Relaxed structures: Cs2HfCl4Br2

Biaxial strain was applied to Cs2HfCl4Br2 in the (100) plane. Positive strain is tensile. Indices refer to the conventional cell of the ordered crystal (C2/m). On the hexagonal axes of the simpler crystal in which Cl and Br aren't told apart, (100) is of the type {10-10}. The atoms and the rest of the lattice relaxed, so that the only stress is the imposed one.

Cs2HfCl4Br2 (C2/m), relaxed in r2SCAN (our DFT code):
{"group": "C2/m", "cell": {"a": 12.943, "b": 7.432, "c": 6.189, "beta": 90.77}, "sites": [["Br", "4i", 0.1671, 0, 0.7641], ["Cl", "8j", 0.0777, 0.236, 0.2269], ["Cs", "4i", 0.1626, 0.5, 0.7381], ["Hf", "2a", 0, 0, 0]]}

Cs2HfCl4Br2 (C2/m), relaxed in vdW-DF3-opt1 (Quantum ESPRESSO):
{"group": "C2/m", "cell": {"a": 12.662, "b": 7.263, "c": 5.984, "beta": 91.19}, "sites": [["Br", "4i", 0.1693, 0, 0.7579], ["Cl", "8j", 0.0798, 0.241, 0.2343], ["Cs", "4i", 0.1612, 0.5, 0.739], ["Hf", "2a", 0, 0, 0]]}

Cs2HfCl4Br2 (C2/m), relaxed in optB88-vdW (CP2K):
{"group": "C2/m", "cell": {"a": 12.839, "b": 7.386, "c": 6.082, "beta": 91.37}, "sites": [["Br", "4i", 0.1674, 0, 0.7588], ["Cl", "8j", 0.0797, 0.2381, 0.2311], ["Cs", "4i", 0.1609, 0.5, 0.738], ["Hf", "2a", 0, 0, 0]]}

Cs2HfCl4Br2 (C2/m), +1% biaxial strain in the (100) plane, relaxed in r2SCAN (our DFT code):
{"group": "C2/m", "cell": {"a": 12.874, "b": 7.505, "c": 6.251, "beta": 90.42}, "sites": [["Br", "4i", 0.1678, 0, 0.7637], ["Cl", "8j", 0.078, 0.2338, 0.2241], ["Cs", "4i", 0.1627, 0.5, 0.7405], ["Hf", "2a", 0, 0, 0]]}

Cs2HfCl4Br2 (C2/m), +1% biaxial strain in the (100) plane, relaxed in PBEsol (our DFT code):
{"group": "C2/m", "cell": {"a": 12.678, "b": 7.4, "c": 6.183, "beta": 90.03}, "sites": [["Br", "4i", 0.1692, 0, 0.2405], ["Cl", "8j", 0.0787, 0.2357, 0.7756], ["Cs", "4i", 0.1632, 0.5, 0.2511], ["Hf", "2a", 0, 0, 0]]}

Cs2HfCl4Br2 (C2/m), +1% biaxial strain in the (100) plane, relaxed in vdW-DF3-opt1 (Quantum ESPRESSO):
{"group": "C2/m", "cell": {"a": 12.583, "b": 7.335, "c": 6.047, "beta": 91.11}, "sites": [["Br", "4i", 0.1698, 0, 0.7583], ["Cl", "8j", 0.0803, 0.2389, 0.2319], ["Cs", "4i", 0.1609, 0.5, 0.7394], ["Hf", "2a", 0, 0, 0]]}

Cs2HfCl4Br2 (C2/m), +1% biaxial strain in the (100) plane, relaxed in optB88-vdW (CP2K):
{"group": "C2/m", "cell": {"a": 12.759, "b": 7.459, "c": 6.142, "beta": 91.29}, "sites": [["Br", "4i", 0.1678, 0, 0.759], ["Cl", "8j", 0.0804, 0.236, 0.2288], ["Cs", "4i", 0.1604, 0.5, 0.7382], ["Hf", "2a", 0, 0, 0]]}

Cs2HfCl4Br2 (C2/m), +2% biaxial strain in the (100) plane, relaxed in r2SCAN (our DFT code):
{"group": "C2/m", "cell": {"a": 12.806, "b": 7.58, "c": 6.313, "beta": 90.19}, "sites": [["Br", "4i", 0.1687, 0, 0.2376], ["Cl", "8j", 0.0781, 0.2317, 0.7791], ["Cs", "4i", 0.1632, 0.5, 0.2556], ["Hf", "2a", 0, 0, 0]]}

Cs2HfCl4Br2 (C2/m), +2% biaxial strain in the (100) plane, relaxed in PBEsol (our DFT code):
{"group": "C2/m", "cell": {"a": 12.614, "b": 7.473, "c": 6.245, "beta": 91.08}, "sites": [["Br", "4i", 0.1705, 0, 0.2434], ["Cl", "8j", 0.0785, 0.2335, 0.7798], ["Cs", "4i", 0.1645, 0.5, 0.2445], ["Hf", "2a", 0, 0, 0]]}

Cs2HfCl4Br2 (C2/m), +2% biaxial strain in the (100) plane, relaxed in vdW-DF3-opt1 (Quantum ESPRESSO):
{"group": "C2/m", "cell": {"a": 12.51, "b": 7.407, "c": 6.106, "beta": 90.95}, "sites": [["Br", "4i", 0.1703, 0, 0.7585], ["Cl", "8j", 0.0808, 0.2367, 0.2295], ["Cs", "4i", 0.1606, 0.5, 0.7402], ["Hf", "2a", 0, 0, 0]]}

Cs2HfCl4Br2 (C2/m), +2% biaxial strain in the (100) plane, relaxed in optB88-vdW (CP2K):
{"group": "C2/m", "cell": {"a": 12.685, "b": 7.533, "c": 6.202, "beta": 91.15}, "sites": [["Br", "4i", 0.1683, 0, 0.7594], ["Cl", "8j", 0.0809, 0.2339, 0.2264], ["Cs", "4i", 0.1599, 0.5, 0.7388], ["Hf", "2a", 0, 0, 0]]}

Cs2HfCl4Br2 (C2/m), +3% biaxial strain in the (100) plane, relaxed in r2SCAN (our DFT code):
{"group": "C2/m", "cell": {"a": 12.744, "b": 7.654, "c": 6.375, "beta": 91.08}, "sites": [["Br", "4i", 0.1698, 0, 0.2398], ["Cl", "8j", 0.0779, 0.2295, 0.7828], ["Cs", "4i", 0.164, 0.5, 0.2502], ["Hf", "2a", 0, 0, 0]]}

Cs2HfCl4Br2 (C2/m), +3% biaxial strain in the (100) plane, relaxed in PBEsol (our DFT code):
{"group": "C2/m", "cell": {"a": 12.563, "b": 7.547, "c": 6.308, "beta": 92.24}, "sites": [["Br", "4i", 0.172, 0, 0.2459], ["Cl", "8j", 0.078, 0.2313, 0.7838], ["Cs", "4i", 0.1659, 0.5, 0.2384], ["Hf", "2a", 0, 0, 0]]}

Cs2HfCl4Br2 (C2/m), +3% biaxial strain in the (100) plane, relaxed in vdW-DF3-opt1 (Quantum ESPRESSO):
{"group": "C2/m", "cell": {"a": 12.439, "b": 7.48, "c": 6.165, "beta": 90.66}, "sites": [["Br", "4i", 0.171, 0, 0.7582], ["Cl", "8j", 0.0811, 0.2346, 0.2268], ["Cs", "4i", 0.1604, 0.5, 0.742], ["Hf", "2a", 0, 0, 0]]}

Cs2HfCl4Br2 (C2/m), +3% biaxial strain in the (100) plane, relaxed in optB88-vdW (CP2K):
{"group": "C2/m", "cell": {"a": 12.612, "b": 7.607, "c": 6.261, "beta": 90.85}, "sites": [["Br", "4i", 0.169, 0, 0.7592], ["Cl", "8j", 0.0812, 0.2318, 0.2237], ["Cs", "4i", 0.1597, 0.5, 0.7403], ["Hf", "2a", 0, 0, 0]]}

Cs2HfCl4Br2 (C2/m), +3% biaxial strain in the (100) plane, other dimensions held, relaxed in r2SCAN (our DFT code):
{"group": "C2/m", "cell": {"a": 12.947, "b": 7.654, "c": 6.375, "beta": 90.83}, "sites": [["Br", "4i", 0.1658, 0, 0.7662], ["Cl", "8j", 0.0786, 0.2298, 0.2195], ["Cs", "4i", 0.1629, 0.5, 0.7467], ["Hf", "2a", 0, 0, 0]]}

Cs2HfCl4Br2 (C2/m), +3% biaxial strain in the (100) plane, other dimensions held, relaxed in PBEsol (our DFT code):
{"group": "C2/m", "cell": {"a": 12.745, "b": 7.547, "c": 6.306, "beta": 90.5}, "sites": [["Br", "4i", 0.1667, 0, 0.7615], ["Cl", "8j", 0.0799, 0.2317, 0.2191], ["Cs", "4i", 0.1636, 0.5, 0.7581], ["Hf", "2a", 0, 0, 0]]}

Cs2HfCl4Br2 (C2/m), +3% biaxial strain in the (100) plane, other dimensions held, relaxed in vdW-DF3-opt1 (Quantum ESPRESSO):
{"group": "C2/m", "cell": {"a": 12.661, "b": 7.48, "c": 6.167, "beta": 91.16}, "sites": [["Br", "4i", 0.1688, 0, 0.7613], ["Cl", "8j", 0.0802, 0.2348, 0.2275], ["Cs", "4i", 0.161, 0.5, 0.7417], ["Hf", "2a", 0, 0, 0]]}

Cs2HfCl4Br2 (C2/m), +3% biaxial strain in the (100) plane, other dimensions held, relaxed in optB88-vdW (CP2K):
{"group": "C2/m", "cell": {"a": 12.838, "b": 7.607, "c": 6.263, "beta": 91.36}, "sites": [["Br", "4i", 0.1666, 0, 0.7618], ["Cl", "8j", 0.0804, 0.2319, 0.2242], ["Cs", "4i", 0.1604, 0.5, 0.7404], ["Hf", "2a", 0, 0, 0]]}
